Trigonal Cd2Sn2SSeTe2 from first principles

Cd2Sn2SSeTe2 was modelled from Pb4SSeTe2 (R-3m; itself made from Pb2STe by substitution) by making a 2 + 2 superlattice of Pb and Sn (0001) planes, then replacing Pb by Cd.

The geometry is from PBEsol (VASP, 500 eV cutoff) under symmetry constraints. Values from the machine-learned potential PET-OMat-S follow a separate relaxation.

Computing times, on virtual CPUs of a shared AMD EPYC server
Method | k-points | One run
PBEsol (VASP) | 10×10×10 | 2.9 min on 8 CPUs
PET-OMat-S | n/a | under 1 s on 1 CPU
One run is the wall time to compute the 8-atom cell from scratch, at fixed geometry with those k-points, plus any analysis of its bands, orbitals and charges, which differs between methods.

A machine-learned potential finds that this structure, once disturbed, distorts and gains at least 14 meV per atom. The formation energy's elemental references include the S8 molecule. The density of states is a broadened average over interpolated bands, and can be 20% or more from the value at the Fermi level itself.

Property | Method and value
Formation energy (eV/atom) | PBEsol gives −0.361, PET-OMat-S gives −0.351
Volume per atom (Å³) | PBEsol gives 25.87, PET-OMat-S gives 27.50
Density of states at E_F (states/eV per atom) | PBEsol gives 0.11

It has no band gap in PBEsol.

At 0 K, PET-OMat-S finds it unstable, with imaginary vibration at the zone centre (down to 36i cm⁻¹).

The crystal is trigonal, R3m (No. 160, hexagonal axes), with a = 4.199 Å, c = 40.664 Å. Its sites are S 3a (0, 0, 0.4956); Se 3a (0, 0, 0.0045); Te 3a (0, 0, 0.7515), 3a (0, 0, 0.2482); Sn 3a (0, 0, 0.6296), 3a (0, 0, 0.8671); Cd 3a (0, 0, 0.1277), 3a (0, 0, 0.3759).